Magnetic moments of Ag5FeO4 (Aea2)

The starting structure is that of Li5CoO4 (Aea2), with Co replaced by Fe, and Li replaced by Ag.

Method
VASP relaxed the atoms and the lattice in PBE+U, with PBE PAW potentials (O, Fe_pv, Ag), a 520 eV cutoff, Gaussian smearing of 0.05 eV, U = 5.3 eV on Fe d and 4×3×3 k-points along the computed cell's own vectors. r2SCAN was run once at that geometry, with no U, from the same starting spins. The spins are collinear and spin–orbit coupling is left out, so no moment has an orbital part. An atom's moment is the part within a sphere round it, so the atoms' moments needn't add up to the cell's. In a test, such moments on V to Ni lay typically 0.2 to 0.4 μB from measured ordered moments. In a test, a search of spin orders like the one below ended with antiparallel spins for three in four known antiferromagnets, and with parallel ones for seven in eight ferromagnets.

Computing times, on virtual CPUs of a shared server
Method | k-points | Work | Runs | Total CPU time
PBE+U (VASP) | 4×3×3 | 1 cell of 20 atoms, relaxed | 6 | 74 min
r2SCAN (VASP) | 4×3×3 | 1 cell of 20 atoms, fixed geometry | 1 | 28 min
A total includes any relaxation, mostly from another method's geometry, and further runs for band edges, spin states, other properties or references, whose cells and meshes can differ.

A machine-learned potential finds that the relaxed structure, once disturbed, distorts and gains about 51 meV per atom or more. The PBE+U formation energy is against the pure elements, each relaxed by the same method but with no U on Fe. It includes the fitted corrections of Wang et al. (2021) that the Materials Project uses: −0.687 eV for each O and −2.256 eV for each Fe. In a test on known compounds, such values lay typically 0.05 eV per atom from measured enthalpies, and over 0.18 in one case of ten. It doesn't show whether the crystal is stable against other compounds.

Results
Property | Method and value
Net spin moment of the 20-atom cell | PBE+U gives 0.00 μB, r2SCAN gives 0.00 μB
Formation energy | PBE+U gives −0.548 eV/atom
Volume | PBE+U gives 15.39 Å³ per atom

In PBE+U the state given has antiparallel spins that cancel, and a gap at the computed k-points. Its spins started with sizes of 5 μB on Fe. The crystal was first relaxed from a start with parallel spins, and one other pattern of signs was then tried at that geometry. That lay 15 meV per atom of Fe below the first state, so it was relaxed in its turn and is the one given. The first had parallel spins, with a net moment of 10.01 μB for this cell. An order that wasn't tried may lie lower. The relaxation kept the symmetry of the atoms and their starting spins. Any distortions of under 0.02 Å were then averaged out.

Structure
The crystal is orthorhombic (Aea2). Its 20-atom cell in fractional coordinates:
a, b, c = 5.612, 7.443, 7.443 Å; α, β, γ = 81.84°, 90°, 90°
O 0.3327 0.773 0.5301
O 0.8327 0.0301 0.273
O 0.8245 0.483 0.2308
O 0.3245 0.7308 0.983
O 0.1673 0.273 0.0301
O 0.6755 0.983 0.7308
O 0.6673 0.5301 0.773
O 0.1755 0.2308 0.483
Fe 0 0.2574 0.2574
Fe 0.5 0.7574 0.7574
Ag 0.4925 0.0888 0.3953
Ag 0.5614 0.6478 0.3494
Ag 0.0614 0.8494 0.1478
Ag 0.5075 0.3953 0.0888
Ag 0.5 0.0282 0.0282
Ag 0.0075 0.5888 0.8953
Ag 0.9386 0.1478 0.8494
Ag 0.4386 0.3494 0.6478
Ag 0.9925 0.8953 0.5888
Ag 0 0.5282 0.5282

Spin moments in μB, in the same order of atoms:
PBE+U: −0.10 0.10 0.10 −0.10 0.10 −0.10 −0.10 0.10 4.17 −4.17 0.01 0.00 0.00 0.01 0.00 −0.01 0.00 0.00 −0.01 0.00
r2SCAN: −0.14 0.14 0.14 −0.14 0.14 −0.14 −0.14 0.14 3.93 −3.93 0.01 0.00 0.00 0.01 0.00 −0.01 0.00 0.00 −0.01 0.00